Sn3GeS4Se4 (P3m1)

Sn3GeS4Se4 was built from SnSSe (P3m1; itself made from SnSe2 by substitution) by replacing 25% of the Sn by Ge in an ordered pattern.

VASP relaxed the cell in PBE+D3(BJ), with PBE PAW potentials (S, Ge_d, Se, Sn_d), a 500 eV cutoff, Gaussian smearing of 0.02 eV. That geometry also served for the hybrid HSE06@PBE (GPAW). A copy was also relaxed with the machine-learned potential PET-OMat-S+D3(BJ).

Computing times, on virtual CPUs of a shared server
Method | k-points | One run
PBE+D3(BJ) (VASP) | 5×4×4 | not given
GLLB-SC (GPAW) | 5×4×4 | 2.8 min on 2 CPUs
HSE06@PBE (GPAW) | 3×2×2 | 1.8 min on 2 CPUs
PET-OMat-S+D3(BJ) | n/a | under 1 s on 1 CPU
One run is the wall time to compute the 12-atom cell from scratch, at fixed geometry with those k-points, plus any analysis of its bands, orbitals and charges, which differs between methods.

The formation energy's elemental references include the S8 molecule.

The crystal is trigonal (P3m1). Its primitive cell in POSCAR format:
Sn3GeS4Se4
1.0
0 0 -5.8854
3.6969 -6.4032 0
-7.3938 0 0
S Se Ge Sn
4 4 1 3
Direct
0.2502 0.9843 0.9922
0.2623 0 0.5
0.2502 0.5078 0.9922
0.2502 0.5078 0.5157
0.7405 0.8273 0.6727
0.7405 0.8273 0.1546
0.7405 0.3454 0.6727
0.7323 0.3333 0.1667
0.0037 0.6667 0.8333
0.0098 0.6669 0.3335
0.0098 0.1665 0.8331
0.0098 0.1665 0.3335

At 0 K, PBE+D3(BJ) finds no imaginary vibration at the zone centre.

Property | PBE+D3(BJ) | HSE06@PBE | PET-OMat-S+D3(BJ)
Band gap (eV) | 0.49 | 1.12 | n/a
Formation energy (eV/atom) | −0.370 | n/a | −0.381
Volume per atom (Å³) | 23.22 | n/a | 23.35
Bulk modulus (GPa) | 36 | n/a | 36
Harmonic-mean electron mass (m_e) | 0.461 | n/a | n/a

In PBE+D3(BJ) the gap is indirect; the valence edge is mainly Se p and S p; the conduction edge is mainly Ge s, Se p and S p.